Relaxed structures: Re2MoO9

One point defect at a time was put into Re2MoO9: O vacancy (site 3 of 4); Mo-on-Re antisite. The perfect cell has 24 atoms. Its lattice was held, and the atoms relaxed.

Re2MoO9 (Cmmm), relaxed in PBE (Quantum ESPRESSO):
{"group": "Cmmm", "cell": {"a": 7.373, "b": 12.853, "c": 3.788}, "sites": [["Mo", "2b", 0, 0.5, 0], ["O", "2c", 0, 0.5, 0.5], ["O", "4f", 0.25, 0.25, 0.5], ["O", "4i", 0, 0.2146, 0], ["O", "8p", 0.179, 0.3904, 0], ["Re", "4e", 0.25, 0.25, 0]]}

A neutral O vacancy (site 3 of 4) in Re2MoO9 (Cmmm), 24-atom cell, relaxed in PBE (Quantum ESPRESSO):
{"group": "Cmmm", "cell": {"a": 7.373, "b": 12.853, "c": 7.575}, "sites": [["Mo", "4l", 0, 0.5, 0.2633], ["O", "2c", 0, 0.5, 0.5], ["O", "4e", 0.25, 0.25, 0], ["O", "4f", 0.25, 0.25, 0.5], ["O", "8n", 0, 0.2171, 0.251], ["O", "16r", 0.1784, 0.3949, 0.2393], ["Re", "8m", 0.25, 0.25, 0.2487]]}

A neutral Mo-on-Re antisite in Re2MoO9 (Cmmm), 24-atom cell, relaxed in PBE (Quantum ESPRESSO):
24
Lattice="7.373 0 0 3.6865 6.4266 0 0 0 7.5753" pbc="T T T"
Mo 3.686 0 0
O 2.362 1.41 0
O 4.992 1.389 0
O 7.397 2.757 0
Re 1.843 3.213 0
Mo 5.53 3.213 0
O 3.663 3.669 0
O 6.068 5.037 0
O 8.698 5.017 0
O 3.686 0 1.902
O 1.843 3.213 1.899
O 5.53 3.213 1.915
Mo 3.686 0 3.788
O 2.367 1.412 3.788
O 5.003 1.41 3.788
O 7.375 2.762 3.788
Re 1.843 3.213 3.788
Re 5.53 3.213 3.788
O 3.684 3.665 3.788
O 6.057 5.017 3.788
O 8.693 5.014 3.788
O 3.686 0 5.673
O 1.843 3.213 5.676
O 5.53 3.213 5.661
